Crystal record: MgLa2FeSe6 (R-3)

MgLa2FeSe6 was derived from MgLa2FeO6 (R-3) by replacing O by Se.

PBEsol: plane-wave DFT (VASP), gave the structure
HSE06: hybrid DFT (VASP), at the PBEsol geometry
r2SCAN: meta-GGA DFT (VASP), relaxed for itself

Computing times, on virtual CPUs of a shared AMD EPYC server
Method | k-points | One run
PBEsol (VASP) | 6×6×6 | 3.7 min on 8 CPUs
r2SCAN (VASP) | 6×6×6 | 9 min on 16 CPUs
HSE06 (VASP) | 6×6×6 | 2.6 h on 16 CPUs
One run is the wall time to compute the 10-atom cell from scratch, at fixed geometry with those k-points, plus any analysis of its bands, orbitals and charges, which differs between methods. HSE06 (VASP) takes its exact exchange from every second k-point along each axis.

HSE06 tends to make a metal's bands too wide and its moments too large, so a GGA is often nearer to measurement. The density of states is a broadened average over interpolated bands, and can be 20% or more from the value at the Fermi level itself. The spins were started parallel, and another order may lie lower.

Property | PBEsol | HSE06 | r2SCAN
Formation energy (eV/atom) | −1.210 | n/a | n/a
Spin moment per atom (μB) | 0.14 | 0.08 | 0.41
Volume per atom (Å³) | 22.48 | n/a | n/a
Density of states at E_F (states/eV per atom) | 0.69 | 0.17 | 0.31

It has no band gap in PBEsol, and the states at the Fermi level are mainly Fe d and Se p. It has none in HSE06 either. PBEsol+DMFT in the program w2dynamics has no result, as it moved more charge than its fixed density allows.

The crystal is trigonal (R-3). Its primitive cell in POSCAR format:
MgLa2FeSe6
1.0
3.6323 2.0971 4.9194
-3.6323 2.0971 4.9194
0 -4.1942 4.9194
Se Mg Fe La
6 1 1 2
Direct
0.274 0.6461 0.8313
0.726 0.3539 0.1687
0.8313 0.274 0.6461
0.1687 0.726 0.3539
0.6461 0.8313 0.274
0.3539 0.1687 0.726
0 0 0
0.5 0.5 0.5
0.2542 0.2542 0.2542
0.7458 0.7458 0.7458